Monoclinic TaNb3N4O4 from first principles

This crystal was modelled from TaNO (I41md) by replacing 75% of the Ta by Nb in an ordered pattern.

The geometry is from r2SCAN (VASP, 520 eV cutoff) under symmetry constraints. Single-point runs followed with the hybrid HSE06 (VASP). Values from PBEsol (VASP) follow a separate relaxation.

Computing times, on virtual CPUs of a shared Intel Xeon server
Method | k-points | One run
r2SCAN (VASP) | 5×5×5 | not given
PBEsol (VASP) | 5×5×5 | not given
OFR2 (VASP) | 5×5×5 | not given
PBE0 (VASP) | 3×3×3 | not given
HSE06 (VASP) | 3×3×3 | not given
PBEsol+DMFT (w2dynamics) | 6×8×8 | 24 min on 8 CPUs
One run is the wall time to compute the 12-atom cell from scratch, at fixed geometry with those k-points, plus any analysis of its bands, orbitals and charges, which differs between methods. DMFT's k-points and times are for primitive cells, which can have fewer atoms, and one run covers its bands and all the iterations of its loop.

A static permittivity above about 25 can be sensitive to the pseudopotential for Ta. Programs then differ by 10 to 40%, and two that agree can share an error.

The crystal is monoclinic (C2). Its primitive cell in extended XYZ format, in Å:
12
Lattice="-3.9097 3.9226 0 -3.9097 -3.9226 0 1.9548 1.9613 5.1471" pbc="T T T"
N -1.955 1.961 3.219
N -1.955 -1.961 3.212
N -3.899 1.967 0.637
N -3.92 -1.967 0.637
O 0 0 2.389
O -3.91 0 2.341
O -3.907 1.968 4.963
O -0.003 1.955 4.963
Nb -1.955 -1.961 5.127
Nb -3.896 1.97 2.56
Nb -0.013 1.953 2.56
Ta -3.91 0 0.024

Property | r2SCAN | HSE06 | PBEsol
Band gap (eV) | 1.51 | 2.18 | 1.10
Volume per atom (Å³) | 13.16 | n/a | 13.00
Mean static permittivity | n/a | n/a | 52.1
Bulk modulus (GPa) | 204 | n/a | 199
Harmonic-mean electron mass (m_e) | 0.407 | n/a | 0.354
Harmonic-mean hole mass (m_e) | 0.54 | n/a | 0.49

In r2SCAN the gap is indirect; the valence edge is mainly N p and O p; the conduction edge is mainly Nb d. PBE0 typically makes a semiconductor's gap 0.5 eV too wide. The hybrid PBE0 in the program VASP disagrees on the band gap, giving 2.90 eV. Dynamical mean-field theory (PBEsol+DMFT in w2dynamics; U = 3.1 eV and J = 0.48 eV on Nb d; a static U of 6 eV on N p and 8 eV on O p) describes the paramagnet at 600 K. Such results depend on U and J, and a gap is typically 0.6 eV off. The paramagnet is an insulator, whose gap is set by a wide band with few states. It has a gap of about 1.9 eV and no large unscreened d moment.

At 0 K, PBEsol finds no imaginary vibration at the zone centre.